Relaxed structures: MgHfO3

Films of MgHfO3 with (10-11) faces were cut to different thicknesses. Each has the bulk's composition, and bare surfaces. Indices refer to the conventional cell of the ordered crystal (R-3). The in-plane lattice was held at the bulk's, and all atoms relaxed.

MgHfO3 (R-3), relaxed in HSE06:
{"group": "R-3", "cell": {"a": 5.308, "c": 14.125}, "sites": [["Hf", "6c", 0, 0, 0.3559], ["Mg", "6c", 0, 0, 0.1446], ["O", "18f", 0.0061, 0.7034, 0.2516]]}

MgHfO3 (R-3), relaxed in r2SCAN+D3(BJ):
{"group": "R-3", "cell": {"a": 5.289, "c": 14.057}, "sites": [["Hf", "6c", 0, 0, 0.3567], ["Mg", "6c", 0, 0, 0.145], ["O", "18f", 0.0049, 0.3023, 0.2512]]}

The (10-11) surface of MgHfO3 (R-3), 4.4 Å film, relaxed in HSE06:
10
Lattice="5.6178 0.0025 0 -2.5095 4.6771 0 0 0 16.9191" pbc="T T F"
Mg 1.517 3.916 6.996
O 5.168 0.78 7.364
O 2.407 2.257 7.424
O -0.398 3.818 7.364
Hf 1.371 0.736 8.46
Hf 4.248 2.279 8.46
O 3.212 0.758 9.495
O 0.451 2.235 9.555
O 3.508 3.875 9.555
Mg 1.592 3.776 9.923

The (10-11) surface of MgHfO3 (R-3), 4.4 Å film, relaxed in PBEsol:
10
Lattice="5.6057 -0.0001 0 -2.5062 4.6709 0 0 0 16.9191" pbc="T T F"
Mg 1.508 3.916 6.998
O 5.166 0.786 7.356
O 2.401 2.252 7.424
O -0.412 3.809 7.356
Hf 1.367 0.733 8.46
Hf 4.239 2.274 8.46
O 3.204 0.756 9.495
O 0.44 2.222 9.563
O 3.511 3.87 9.563
Mg 1.591 3.763 9.921

The (10-11) surface of MgHfO3 (R-3), 4.4 Å film, relaxed in r2SCAN:
10
Lattice="5.6149 0.0037 0 -2.5072 4.6727 0 0 0 16.9191" pbc="T T F"
Mg 1.517 3.915 6.987
O 5.168 0.782 7.36
O 2.407 2.256 7.421
O -0.399 3.813 7.36
Hf 1.371 0.735 8.46
Hf 4.246 2.278 8.46
O 3.21 0.758 9.498
O 0.449 2.232 9.559
O 3.509 3.874 9.559
Mg 1.593 3.772 9.932

The (10-11) surface of MgHfO3 (R-3), 4.4 Å film, relaxed in r2SCAN+D3(BJ):
10
Lattice="5.593 0 0 -2.5005 4.6602 0 0 0 16.9191" pbc="T T F"
Mg 1.51 3.899 6.98
O 5.147 0.776 7.357
O 2.398 2.243 7.413
O -0.4 3.801 7.357
Hf 1.365 0.733 8.46
Hf 4.228 2.268 8.46
O 3.195 0.757 9.506
O 0.446 2.225 9.562
O 3.493 3.86 9.562
Mg 1.583 3.762 9.939

The (10-11) surface of MgHfO3 (R-3), 8.7 Å film, relaxed in HSE06:
20
Lattice="5.6178 0.0025 0 -2.5095 4.6771 0 0 0 21.284" pbc="T T F"
O 2.86 2.679 6.612
Mg 1.46 3.822 7.234
O -0.472 4.39 7.475
Hf -1.295 2.557 7.788
O 4.827 0.62 8.131
O 0.922 2.618 8.748
Hf 1.123 0.675 9.041
O 3.63 3.248 9.493
Mg 1.71 3.934 10.131
O 2.627 0.542 10.44
O -0.115 0.806 10.844
Mg 3.911 2.094 11.153
O 1.99 2.779 11.791
Hf 1.39 0.672 12.243
O -0.92 3.407 12.536
O 3.303 0.731 13.153
Hf 1.298 3.468 13.496
O 0.475 1.635 13.809
Mg 4.16 2.205 14.05
O 2.761 3.348 14.672

The (10-11) surface of MgHfO3 (R-3), 8.7 Å film, relaxed in PBEsol:
20
Lattice="5.6057 -0.0001 0 -2.5062 4.6709 0 0 0 21.284" pbc="T T F"
O 2.863 2.633 6.625
Mg 1.453 3.793 7.212
O -0.487 4.366 7.473
Hf -1.291 2.525 7.826
O 4.798 0.578 8.174
O 0.905 2.596 8.732
Hf 1.131 0.659 9.04
O 3.622 3.23 9.514
Mg 1.704 3.938 10.098
O 2.617 0.539 10.44
O -0.111 0.806 10.844
Mg 3.902 2.078 11.186
O 1.984 2.785 11.77
Hf 1.375 0.686 12.244
O -0.905 3.42 12.552
O 3.313 0.767 13.11
Hf 1.291 3.49 13.458
O 0.486 1.65 13.811
Mg 4.153 2.223 14.072
O 2.742 3.383 14.659

The (10-11) surface of MgHfO3 (R-3), 8.7 Å film, relaxed in r2SCAN:
20
Lattice="5.6149 0.0037 0 -2.5072 4.6727 0 0 0 21.284" pbc="T T F"
O 2.859 2.652 6.625
Mg 1.452 3.806 7.221
O -0.481 4.375 7.47
Hf -1.295 2.535 7.809
O 4.809 0.592 8.16
O 0.918 2.606 8.74
Hf 1.13 0.667 9.04
O 3.633 3.235 9.509
Mg 1.715 3.94 10.108
O 2.626 0.539 10.437
O -0.115 0.808 10.847
Mg 3.904 2.084 11.176
O 1.986 2.789 11.775
Hf 1.381 0.681 12.244
O -0.914 3.414 12.544
O 3.317 0.76 13.124
Hf 1.299 3.485 13.475
O 0.485 1.645 13.814
Mg 4.167 2.218 14.063
O 2.76 3.372 14.659

The (10-11) surface of MgHfO3 (R-3), 8.7 Å film, relaxed in r2SCAN+D3(BJ):
20
Lattice="5.593 0 0 -2.5005 4.6602 0 0 0 21.284" pbc="T T F"
O 2.836 2.627 6.627
Mg 1.437 3.789 7.221
O -0.489 4.361 7.465
Hf -1.297 2.521 7.814
O 4.784 0.577 8.169
O 0.904 2.598 8.744
Hf 1.127 0.661 9.042
O 3.615 3.22 9.512
Mg 1.704 3.927 10.105
O 2.617 0.535 10.437
O -0.117 0.806 10.847
Mg 3.889 2.074 11.179
O 1.978 2.782 11.772
Hf 1.374 0.68 12.242
O -0.904 3.403 12.54
O 3.31 0.765 13.115
Hf 1.297 3.481 13.47
O 0.489 1.641 13.819
Mg 4.156 2.213 14.063
O 2.757 3.375 14.657

The (10-11) surface of MgHfO3 (R-3), 13.1 Å film, relaxed in HSE06:
30
Lattice="5.6178 0.0025 0 -2.5095 4.6771 0 0 0 25.6488" pbc="T T F"
O 2.85 2.629 6.663
Mg 1.455 3.812 7.218
O -0.48 4.363 7.442
Hf -1.299 2.544 7.84
O 4.847 0.604 8.106
O 0.919 2.634 8.748
Hf 1.142 0.689 8.989
O 3.658 3.274 9.545
Mg 1.735 3.96 10.125
O 2.652 0.585 10.383
O -0.096 0.857 10.809
Mg 3.928 2.123 11.275
O 1.919 2.845 11.817
Hf 1.425 0.766 12.14
O -0.894 3.482 12.616
O 3.407 0.878 13.033
Hf 1.089 3.594 13.509
O 0.595 1.516 13.832
Mg 4.203 2.239 14.374
O 2.61 3.504 14.839
O -0.139 3.775 15.266
Mg 0.778 0.4 15.523
O 4.474 1.089 16.104
Hf 1.372 3.671 16.66
O 1.594 1.727 16.901
O 3.285 3.759 17.543
Hf 3.813 1.817 17.809
O 0.484 4.675 18.207
Mg 1.059 0.548 18.43
O -0.337 1.732 18.985

The (10-11) surface of MgHfO3 (R-3), 13.1 Å film, relaxed in PBEsol:
30
Lattice="5.6057 -0.0001 0 -2.5062 4.6709 0 0 0 25.6488" pbc="T T F"
O 2.833 2.579 6.689
Mg 1.439 3.788 7.214
O -0.501 4.34 7.438
Hf -1.304 2.52 7.875
O 4.826 0.575 8.135
O 0.896 2.624 8.758
Hf 1.146 0.682 8.989
O 3.642 3.263 9.565
Mg 1.725 3.958 10.121
O 2.645 0.584 10.383
O -0.097 0.854 10.81
Mg 3.918 2.116 11.284
O 1.915 2.839 11.819
Hf 1.414 0.761 12.143
O -0.898 3.477 12.626
O 3.404 0.876 13.023
Hf 1.092 3.591 13.506
O 0.591 1.514 13.83
Mg 4.193 2.236 14.365
O 2.603 3.499 14.839
O -0.138 3.769 15.266
Mg 0.781 0.395 15.528
O 4.469 1.089 16.083
Hf 1.361 3.671 16.66
O 1.61 1.729 16.891
O 3.286 3.777 17.514
Hf 3.81 1.832 17.774
O 3.007 0.012 18.211
Mg 1.067 0.564 18.435
O -0.327 1.774 18.96

The (10-11) surface of MgHfO3 (R-3), 13.1 Å film, relaxed in r2SCAN:
30
Lattice="5.6149 0.0037 0 -2.5072 4.6727 0 0 0 25.6488" pbc="T T F"
O 2.84 2.599 6.682
Mg 1.444 3.798 7.216
O -0.491 4.348 7.436
Hf -1.304 2.526 7.858
O 4.833 0.583 8.127
O 0.912 2.627 8.755
Hf 1.147 0.684 8.99
O 3.656 3.264 9.559
Mg 1.737 3.962 10.119
O 2.652 0.582 10.382
O -0.1 0.855 10.814
Mg 3.922 2.118 11.282
O 1.918 2.845 11.814
Hf 1.417 0.762 12.144
O -0.897 3.476 12.62
O 3.41 0.881 13.029
Hf 1.097 3.595 13.505
O 0.595 1.513 13.835
Mg 4.206 2.243 14.367
O 2.613 3.502 14.835
O -0.139 3.776 15.267
Mg 0.776 0.396 15.53
O 4.472 1.097 16.09
Hf 1.366 3.673 16.659
O 1.601 1.73 16.894
O 3.295 3.778 17.522
Hf 3.817 1.832 17.79
O 3.004 0.009 18.212
Mg 1.07 0.56 18.433
O -0.326 1.758 18.967

The (10-11) surface of MgHfO3 (R-3), 13.1 Å film, relaxed in r2SCAN+D3(BJ):
30
Lattice="5.593 0 0 -2.5005 4.6602 0 0 0 25.6488" pbc="T T F"
O 2.812 2.57 6.694
Mg 1.426 3.78 7.222
O -0.502 4.332 7.436
Hf -1.308 2.512 7.87
O 4.808 0.569 8.139
O 0.896 2.621 8.767
Hf 1.143 0.68 8.996
O 3.636 3.25 9.569
Mg 1.725 3.949 10.123
O 2.642 0.578 10.387
O -0.105 0.854 10.816
Mg 3.904 2.109 11.287
O 1.91 2.836 11.813
Hf 1.407 0.757 12.146
O -0.897 3.463 12.621
O 3.398 0.88 13.028
Hf 1.094 3.585 13.503
O 0.591 1.507 13.836
Mg 4.19 2.233 14.362
O 2.606 3.489 14.832
O -0.141 3.765 15.262
Mg 0.776 0.393 15.526
O 4.457 1.092 16.08
Hf 1.358 3.662 16.653
O 1.605 1.721 16.882
O 3.286 3.774 17.51
Hf 3.808 1.83 17.779
O 3.002 0.011 18.212
Mg 1.074 0.562 18.427
O -0.311 1.772 18.955

The (10-11) surface of MgHfO3 (R-3), 17.5 Å film, relaxed in HSE06:
40
Lattice="5.6178 0.0025 0 -2.5095 4.6771 0 0 0 30.0137" pbc="T T F"
O 2.865 2.634 6.648
Mg 1.46 3.805 7.207
O -0.477 4.362 7.445
Hf -1.293 2.536 7.834
O 4.835 0.591 8.125
O 0.919 2.619 8.728
Hf 1.144 0.677 8.996
O 3.657 3.264 9.536
Mg 1.733 3.963 10.097
O 2.647 0.575 10.388
O -0.097 0.85 10.817
Mg 3.923 2.119 11.267
O 1.916 2.84 11.786
Hf 1.415 0.771 12.156
O -0.881 3.483 12.596
O 3.414 0.9 13.02
Hf 1.097 3.612 13.46
O 0.617 1.535 13.864
Mg 4.222 2.263 14.38
O 2.63 3.548 14.785
O -0.115 3.825 15.229
Mg 0.802 0.433 15.634
O 4.407 1.161 16.149
Hf 1.418 3.761 16.554
O 1.611 1.796 16.994
O 3.396 3.89 17.418
Hf 3.609 1.925 17.857
O 0.599 4.533 18.227
Mg 1.102 0.577 18.747
O -0.497 1.844 19.197
O 2.377 2.12 19.625
Mg 0.782 3.41 19.916
O -1.142 4.109 20.478
Hf 3.88 2.018 21.018
O 4.105 0.076 21.285
O 0.189 2.105 21.889
Hf 0.699 0.157 22.179
O 2.992 3.011 22.569
Mg 1.055 3.568 22.806
O 2.16 0.062 23.366

The (10-11) surface of MgHfO3 (R-3), 17.5 Å film, relaxed in PBEsol:
40
Lattice="5.6057 -0.0001 0 -2.5062 4.6709 0 0 0 30.0137" pbc="T T F"
O 2.849 2.594 6.672
Mg 1.444 3.789 7.205
O -0.497 4.347 7.445
Hf -1.298 2.52 7.87
O 4.814 0.57 8.154
O 0.897 2.615 8.739
Hf 1.146 0.675 8.999
O 3.641 3.259 9.557
Mg 1.721 3.964 10.096
O 2.639 0.579 10.393
O -0.099 0.851 10.821
Mg 3.912 2.116 11.28
O 1.911 2.837 11.791
Hf 1.404 0.77 12.161
O -0.884 3.481 12.605
O 3.408 0.902 13.018
Hf 1.098 3.613 13.46
O 0.611 1.533 13.865
Mg 4.213 2.258 14.382
O 2.625 3.544 14.785
O -0.119 3.817 15.229
Mg 0.8 0.431 15.631
O 4.402 1.156 16.148
Hf 1.408 3.748 16.554
O 1.604 1.788 16.995
O 3.39 3.879 17.409
Hf 3.609 1.919 17.852
O 0.595 4.523 18.223
Mg 1.1 0.573 18.734
O -0.495 1.838 19.193
O 2.374 2.111 19.621
Mg 0.785 3.396 19.918
O -1.135 4.102 20.456
Hf 3.866 2.014 21.014
O 4.115 0.074 21.274
O 0.198 2.119 21.86
Hf 0.705 0.17 22.144
O 3.003 3.014 22.568
Mg 1.062 3.571 22.809
O 2.164 0.096 23.342

The (10-11) surface of MgHfO3 (R-3), 17.5 Å film, relaxed in r2SCAN:
40
Lattice="5.6149 0.0037 0 -2.5072 4.6727 0 0 0 30.0137" pbc="T T F"
O 2.856 2.611 6.665
Mg 1.45 3.796 7.206
O -0.486 4.352 7.442
Hf -1.296 2.523 7.853
O 4.824 0.575 8.145
O 0.915 2.617 8.736
Hf 1.15 0.676 8.999
O 3.656 3.257 9.55
Mg 1.735 3.966 10.094
O 2.648 0.575 10.389
O -0.1 0.851 10.823
Mg 3.917 2.116 11.276
O 1.916 2.842 11.786
Hf 1.408 0.769 12.161
O -0.883 3.479 12.6
O 3.416 0.904 13.022
Hf 1.104 3.614 13.459
O 0.615 1.531 13.869
Mg 4.225 2.265 14.379
O 2.633 3.545 14.783
O -0.118 3.822 15.23
Mg 0.797 0.43 15.634
O 4.407 1.163 16.145
Hf 1.411 3.753 16.555
O 1.606 1.791 16.992
O 3.398 3.889 17.414
Hf 3.615 1.926 17.852
O 0.599 4.526 18.228
Mg 1.105 0.578 18.737
O -0.493 1.84 19.191
O 2.374 2.12 19.624
Mg 0.78 3.401 19.92
O -1.141 4.11 20.463
Hf 3.873 2.019 21.015
O 4.108 0.078 21.277
O 0.198 2.12 21.869
Hf 0.703 0.168 22.161
O 3.001 3.015 22.571
Mg 1.065 3.572 22.807
O 2.166 0.084 23.348

The (10-11) surface of MgHfO3 (R-3), 17.5 Å film, relaxed in r2SCAN+D3(BJ):
40
Lattice="5.593 0 0 -2.5005 4.6602 0 0 0 30.0137" pbc="T T F"
O 2.831 2.585 6.681
Mg 1.435 3.78 7.217
O -0.494 4.338 7.449
Hf -1.298 2.511 7.869
O 4.8 0.563 8.163
O 0.901 2.611 8.753
Hf 1.146 0.673 9.011
O 3.638 3.244 9.565
Mg 1.724 3.954 10.104
O 2.639 0.571 10.401
O -0.104 0.849 10.831
Mg 3.9 2.108 11.285
O 1.908 2.833 11.79
Hf 1.398 0.765 12.169
O -0.883 3.465 12.605
O 3.403 0.904 13.027
Hf 1.1 3.605 13.462
O 0.61 1.526 13.875
Mg 4.208 2.256 14.381
O 2.625 3.531 14.786
O -0.124 3.812 15.228
Mg 0.793 0.427 15.633
O 4.391 1.157 16.139
Hf 1.4 3.739 16.552
O 1.598 1.78 16.987
O 3.384 3.878 17.409
Hf 3.603 1.919 17.844
O 0.593 4.511 18.223
Mg 1.101 0.576 18.728
O -0.488 1.834 19.182
O 2.362 2.112 19.613
Mg 0.777 3.389 19.91
O -1.137 4.1 20.448
Hf 3.855 2.011 21.003
O 4.1 0.072 21.26
O 0.201 2.12 21.851
Hf 0.706 0.173 22.145
O 2.995 3.005 22.565
Mg 1.065 3.564 22.796
O 2.17 0.098 23.333
